Relaxed structures: Zr2Nb2WC5

In Zr2Nb2WC5, one Zr atom in 6 (site 2 of 2) was replaced by Ti or Lu. All runs used one cell of 30 atoms, in which the atoms and the lattice relaxed.

Zr2Nb2WC5 (Cm), relaxed in r2SCAN:
{"group": "Cm", "cell": {"a": 5.564, "b": 3.213, "c": 13.213, "beta": 98.07}, "sites": [["C", "2a", 0.1001, 0.5, 0.8004], ["C", "2a", 0.1961, 0, 0.5881], ["C", "2a", 0.3018, 0.5, 0.4054], ["C", "2a", 0.4032, 0, 0.2097], ["C", "2a", 0.4989, 0.5, 0.9967], ["Nb", "2a", 0.1028, 0, 0.3089], ["Nb", "2a", 0.2997, 0, 0.8992], ["W", "2a", 0.4982, 0, 0.4941], ["Zr", "2a", 0.2006, 0.5, 0.1016], ["Zr", "2a", 0.3985, 0.5, 0.6958]]}

Zr2Nb2WC5 (Cm), relaxed in PBEsol:
{"group": "Cm", "cell": {"a": 5.522, "b": 3.189, "c": 13.123, "beta": 98.05}, "sites": [["C", "2a", 0.1002, 0.5, 0.8009], ["C", "2a", 0.1961, 0, 0.5882], ["C", "2a", 0.3018, 0.5, 0.4052], ["C", "2a", 0.4032, 0, 0.2095], ["C", "2a", 0.4988, 0.5, 0.9964], ["Nb", "2a", 0.1026, 0, 0.3079], ["Nb", "2a", 0.2997, 0, 0.8992], ["W", "2a", 0.4984, 0, 0.495], ["Zr", "2a", 0.2006, 0.5, 0.1017], ["Zr", "2a", 0.3985, 0.5, 0.6958]]}

Zr2Nb2WC5 (Cm), relaxed in HSE06:
{"group": "Cm", "cell": {"a": 5.532, "b": 3.195, "c": 13.144, "beta": 98.08}, "sites": [["C", "2a", 0.1001, 0.5, 0.8005], ["C", "2a", 0.1961, 0, 0.5884], ["C", "2a", 0.3017, 0.5, 0.405], ["C", "2a", 0.4033, 0, 0.2098], ["C", "2a", 0.4989, 0.5, 0.9968], ["Nb", "2a", 0.103, 0, 0.3093], ["Nb", "2a", 0.2997, 0, 0.8992], ["W", "2a", 0.4981, 0, 0.4937], ["Zr", "2a", 0.2007, 0.5, 0.1017], ["Zr", "2a", 0.3985, 0.5, 0.6958]]}

Zr2Nb2WC5 (Cm), relaxed in HSE12:
{"group": "Cm", "cell": {"a": 5.526, "b": 3.191, "c": 13.129, "beta": 98.08}, "sites": [["C", "2a", 0.1001, 0.5, 0.8004], ["C", "2a", 0.1962, 0, 0.5884], ["C", "2a", 0.3017, 0.5, 0.4049], ["C", "2a", 0.4033, 0, 0.2098], ["C", "2a", 0.4989, 0.5, 0.9968], ["Nb", "2a", 0.1032, 0, 0.3097], ["Nb", "2a", 0.2997, 0, 0.8992], ["W", "2a", 0.4979, 0, 0.4934], ["Zr", "2a", 0.2007, 0.5, 0.1018], ["Zr", "2a", 0.3984, 0.5, 0.6956]]}

Ti substituting for Zr (site 2 of 2) in Zr2Nb2WC5 (Cm), 1 in 6, relaxed in r2SCAN:
30
Lattice="-4.795 -2.7684 -0.0002 0.0004 -5.5375 -0.0001 1.5987 0.923 13.0323" pbc="T T T"
Zr -1.599 -4.614 1.309
Zr -3.197 -1.846 1.309
Zr 0 -1.846 1.319
C -1.601 -6.459 2.733
C -3.194 -3.69 2.733
C 0 -3.695 2.733
Nb -3.184 -5.545 4.027
Nb -0.001 -5.523 4.027
Nb -1.611 -2.776 4.027
C -1.598 -4.614 5.317
C -3.196 -1.845 5.317
C -0.001 -1.847 5.271
W -3.249 -3.722 6.462
W 0.003 -3.629 6.468
W -1.543 -0.952 6.468
C -3.239 -5.513 7.708
C -1.555 -2.744 7.707
C 0 -0.049 7.708
Zr -1.599 -4.615 9.049
Zr -3.197 -1.846 9.049
Ti 0.002 -1.845 9.15
C -3.235 -3.714 10.389
C 0.001 -3.645 10.388
C -1.558 -0.946 10.388
Nb -3.196 -5.536 11.691
Nb -1.601 -2.77 11.69
Nb 0.001 -0.001 11.691
C -1.598 -4.615 12.969
C -3.197 -1.845 12.969
C 0.001 -1.845 12.964

Ti substituting for Zr (site 2 of 2) in Zr2Nb2WC5 (Cm), 1 in 6, relaxed in PBEsol:
30
Lattice="-4.7596 -2.7479 0.0005 0.0004 -5.4965 0.0003 1.5855 0.9154 12.9384" pbc="T T T"
Zr -1.587 -4.58 1.304
Zr -3.172 -1.833 1.304
Zr 0 -1.833 1.309
C -1.587 -6.412 2.711
C -3.172 -3.664 2.711
C 0.001 -3.666 2.711
Nb -3.165 -5.501 3.992
Nb 0 -5.488 3.992
Nb -1.594 -2.753 3.992
C -0.001 -1.833 5.249
C -1.586 -4.58 5.271
C -3.173 -1.832 5.271
W -3.201 -3.68 6.428
W 0 -3.634 6.43
W -1.56 -0.932 6.43
C -3.214 -5.473 7.657
C -1.547 -2.725 7.656
C -0.001 -0.047 7.657
Zr -1.587 -4.581 8.99
Zr -3.174 -1.833 8.99
Ti 0 -1.832 9.055
C -3.212 -3.687 10.318
C -0.001 -3.62 10.318
C -1.548 -0.939 10.318
Nb -3.174 -5.496 11.606
Nb -1.589 -2.75 11.605
Nb 0 -0.001 11.605
C -1.587 -4.581 12.872
C -3.174 -1.832 12.872
C -0.001 -1.833 12.867

Ti substituting for Zr (site 2 of 2) in Zr2Nb2WC5 (Cm), 1 in 6, relaxed in HSE06:
30
Lattice="-4.7681 -2.7528 -0.0007 0.0005 -5.5065 -0.0004 1.5908 0.9184 12.96" pbc="T T T"
Zr -1.589 -4.588 1.302
Zr -3.179 -1.836 1.302
Zr 0 -1.836 1.311
C -1.591 -6.423 2.718
C -3.177 -3.67 2.718
C 0.001 -3.673 2.718
Nb -3.166 -5.513 4.011
Nb 0.001 -5.493 4.012
Nb -1.601 -2.76 4.012
C 0 -1.836 5.239
C -1.588 -4.588 5.281
C -3.178 -1.835 5.281
W -3.222 -3.696 6.42
W 0.002 -3.619 6.425
W -1.543 -0.942 6.425
C -3.222 -5.48 7.669
C -1.543 -2.726 7.669
C 0.001 -0.051 7.67
Zr -1.588 -4.588 8.998
Zr -3.178 -1.835 8.998
Ti 0.003 -1.834 9.094
C -3.219 -3.694 10.329
C 0.002 -3.621 10.329
C -1.546 -0.941 10.329
Nb -3.177 -5.505 11.626
Nb -1.591 -2.754 11.626
Nb 0.002 0.001 11.627
C -1.588 -4.588 12.896
C -3.178 -1.834 12.896
C 0.002 -1.834 12.893

Ti substituting for Zr (site 2 of 2) in Zr2Nb2WC5 (Cm), 1 in 6, relaxed in HSE12:
30
Lattice="-4.7636 -2.7503 -0.0009 0.0005 -5.5013 -0.0005 1.5897 0.9178 12.9447" pbc="T T T"
Zr -1.588 -4.584 1.301
Zr -3.176 -1.834 1.301
Zr 0 -1.834 1.311
C -1.589 -6.417 2.715
C -3.174 -3.667 2.715
C 0.001 -3.67 2.715
Nb -3.163 -5.508 4.011
Nb 0 -5.487 4.012
Nb -1.6 -2.758 4.012
C 0 -1.834 5.231
C -1.587 -4.584 5.275
C -3.175 -1.833 5.275
W -3.219 -3.692 6.409
W 0.003 -3.615 6.413
W -1.541 -0.941 6.413
C -3.221 -5.473 7.661
C -1.54 -2.723 7.661
C 0.001 -0.053 7.662
Zr -1.586 -4.583 8.985
Zr -3.174 -1.833 8.985
Ti 0.003 -1.832 9.082
C -3.216 -3.691 10.315
C 0.002 -3.617 10.315
C -1.543 -0.941 10.315
Nb -3.174 -5.499 11.612
Nb -1.589 -2.752 11.611
Nb 0.003 0.001 11.613
C -1.586 -4.584 12.882
C -3.174 -1.832 12.882
C 0.002 -1.832 12.878

Lu substituting for Zr (site 2 of 2) in Zr2Nb2WC5 (Cm), 1 in 6, relaxed in r2SCAN:
30
Lattice="-4.8183 -2.7818 0.0011 0.0012 -5.5657 0.0006 1.6038 0.926 13.1289" pbc="T T T"
Zr -3.211 -7.42 1.342
Zr -1.605 -4.638 1.342
Zr 0.001 -1.855 1.342
C -3.212 -3.71 2.753
C -0.001 -3.71 2.752
C -1.607 -0.929 2.752
Nb -3.211 -5.567 4.048
Nb -0.001 -5.564 4.047
Nb -1.609 -2.784 4.044
C -3.213 -7.421 5.321
C -1.606 -4.639 5.321
C 0 -1.855 5.309
W -3.214 -3.711 6.479
W -0.002 -3.703 6.48
W -1.601 -0.934 6.48
C -3.197 -5.575 7.697
C 0 -5.548 7.696
C -1.622 -2.792 7.698
Zr -1.607 -4.639 9.141
Zr -3.214 -1.856 9.141
Lu -0.001 -1.856 9.124
C -1.626 -6.483 10.536
C -3.194 -3.7 10.537
C -0.001 -3.734 10.536
Nb -3.218 -5.564 11.818
Nb -1.604 -2.782 11.817
Nb -0.002 -0.006 11.817
C -1.608 -4.639 13.093
C -3.214 -1.856 13.093
C -0.002 -1.857 13.096

Lu substituting for Zr (site 2 of 2) in Zr2Nb2WC5 (Cm), 1 in 6, relaxed in PBEsol:
30
Lattice="-4.7824 -2.7611 0.0014 0.0011 -5.5241 0.0007 1.5913 0.9187 13.0408" pbc="T T T"
Zr -3.187 -7.364 1.334
Zr -1.593 -4.604 1.333
Zr 0.002 -1.841 1.333
C -3.188 -3.682 2.732
C -0.001 -3.682 2.731
C -1.595 -0.922 2.731
Nb -3.188 -5.526 4.011
Nb -0.001 -5.524 4.01
Nb -1.596 -2.763 4.008
C -1.595 -4.604 5.284
C -3.19 -1.841 5.284
C 0 -1.842 5.269
W -3.195 -3.686 6.445
W -0.003 -3.673 6.446
W -1.587 -0.929 6.446
C -3.176 -5.532 7.649
C -0.001 -5.51 7.649
C -1.608 -2.77 7.651
Zr -1.596 -4.604 9.08
Zr -3.19 -1.842 9.08
Lu -0.001 -1.842 9.068
C -1.612 -6.436 10.469
C -3.173 -3.674 10.469
C -0.001 -3.703 10.468
Nb -3.194 -5.523 11.739
Nb -1.593 -2.761 11.739
Nb -0.002 -0.006 11.738
C -1.596 -4.605 13.002
C -3.191 -1.842 13.002
C -0.002 -1.843 13.006

Lu substituting for Zr (site 2 of 2) in Zr2Nb2WC5 (Cm), 1 in 6, relaxed in HSE06:
30
Lattice="-4.7932 -2.7674 0.001 0.0011 -5.5367 0.0005 1.5957 0.9213 13.0691" pbc="T T T"
Zr -3.194 -7.38 1.337
Zr -1.596 -4.614 1.336
Zr 0.002 -1.845 1.336
C -3.195 -3.691 2.741
C -0.001 -3.69 2.74
C -1.598 -0.924 2.74
Nb -3.195 -5.538 4.034
Nb -0.001 -5.536 4.033
Nb -1.6 -2.77 4.029
C -1.598 -4.614 5.287
C -3.197 -1.845 5.287
C 0 -1.846 5.278
W -3.195 -3.69 6.44
W -0.003 -3.688 6.441
W -1.597 -0.927 6.441
C -3.175 -5.549 7.659
C 0 -5.513 7.658
C -1.619 -2.78 7.661
Zr -1.599 -4.615 9.101
Zr -3.198 -1.846 9.101
Lu -0.001 -1.846 9.081
C -1.622 -6.446 10.495
C -3.172 -3.677 10.495
C 0 -3.72 10.494
Nb -3.201 -5.534 11.769
Nb -1.595 -2.767 11.769
Nb -0.002 -0.006 11.768
C -1.599 -4.614 13.035
C -3.197 -1.846 13.035
C -0.001 -1.847 13.038

Lu substituting for Zr (site 2 of 2) in Zr2Nb2WC5 (Cm), 1 in 6, relaxed in HSE12:
30
Lattice="-4.789 -2.7649 0.0008 0.001 -5.5315 0.0004 1.5947 0.9207 13.0566" pbc="T T T"
Zr -3.191 -7.374 1.335
Zr -1.594 -4.609 1.334
Zr 0.002 -1.843 1.334
C -3.192 -3.687 2.738
C 0 -3.687 2.738
C -1.596 -0.923 2.738
Nb -3.192 -5.533 4.034
Nb -0.001 -5.531 4.034
Nb -1.599 -2.767 4.029
C -1.597 -4.61 5.28
C -3.194 -1.844 5.28
C 0 -1.844 5.273
W -3.19 -3.686 6.43
W -0.005 -3.688 6.43
W -1.599 -0.926 6.43
C -3.171 -5.545 7.651
C 0 -5.506 7.65
C -1.619 -2.779 7.654
Zr -1.598 -4.61 9.094
Zr -3.194 -1.844 9.094
Lu -0.001 -1.845 9.07
C -1.621 -6.439 10.484
C -3.168 -3.673 10.484
C 0 -3.717 10.484
Nb -3.198 -5.529 11.758
Nb -1.593 -2.764 11.758
Nb -0.001 -0.006 11.758
C -1.597 -4.61 13.024
C -3.194 -1.844 13.024
C -0.001 -1.845 13.027
